Relaxed structures: GaAl2P3

Biaxial strain was applied to GaAl2P3 in the (11-20) plane. Positive strain is tensile. Indices refer to the conventional cell of the ordered crystal (P3m1). On the cubic axes of the simpler crystal in which Al and Ga aren't told apart, (11-20) is of the type {110}. The atoms and the rest of the lattice relaxed, so that the only stress is the imposed one.

GaAl2P3 (P3m1), -0.5% biaxial strain in the (11-20) plane, relaxed in PBEsol (VASP):
{"group": "Cm", "cell": {"a": 6.654, "b": 3.873, "c": 9.409, "beta": 90.0}, "sites": [["Al", "2a", 0.1671, 0.5, 0.6668], ["Al", "2a", 0.3338, 0, 0.3326], ["Ga", "2a", 0.0004, 0, 0.9999], ["P", "2a", 0.1663, 0.5, 0.9173], ["P", "2a", 0.3329, 0, 0.5837], ["P", "2a", 0.4996, 0.5, 0.2498]]}

GaAl2P3 (P3m1), -1% biaxial strain in the (11-20) plane, relaxed in PBEsol (VASP):
{"group": "Cm", "cell": {"a": 6.621, "b": 3.886, "c": 9.362, "beta": 90.0}, "sites": [["Al", "2a", 0.1675, 0.5, 0.6665], ["Al", "2a", 0.3343, 0, 0.3324], ["Ga", "2a", 0.0008, 0, 0.9996], ["P", "2a", 0.1658, 0.5, 0.9175], ["P", "2a", 0.3324, 0, 0.5839], ["P", "2a", 0.4992, 0.5, 0.25]]}

GaAl2P3 (P3m1), -1.5% biaxial strain in the (11-20) plane, relaxed in PBEsol (VASP):
{"group": "Cm", "cell": {"a": 6.587, "b": 3.9, "c": 9.314, "beta": 90.0}, "sites": [["Al", "2a", 0.168, 0.5, 0.6663], ["Al", "2a", 0.3349, 0, 0.3322], ["Ga", "2a", 0.0012, 0, 0.9994], ["P", "2a", 0.1653, 0.5, 0.9177], ["P", "2a", 0.3319, 0, 0.5842], ["P", "2a", 0.4988, 0.5, 0.2503]]}

GaAl2P3 (P3m1), -1.5% biaxial strain in the (11-20) plane, other dimensions held, relaxed in PBEsol (VASP):
{"group": "Cm", "cell": {"a": 6.587, "b": 3.861, "c": 9.314, "beta": 90.0}, "sites": [["Al", "2a", 0.1675, 0.5, 0.6666], ["Al", "2a", 0.3343, 0, 0.3324], ["Ga", "2a", 0.0007, 0, 0.9996], ["P", "2a", 0.1659, 0.5, 0.9176], ["P", "2a", 0.3324, 0, 0.5839], ["P", "2a", 0.4992, 0.5, 0.2499]]}
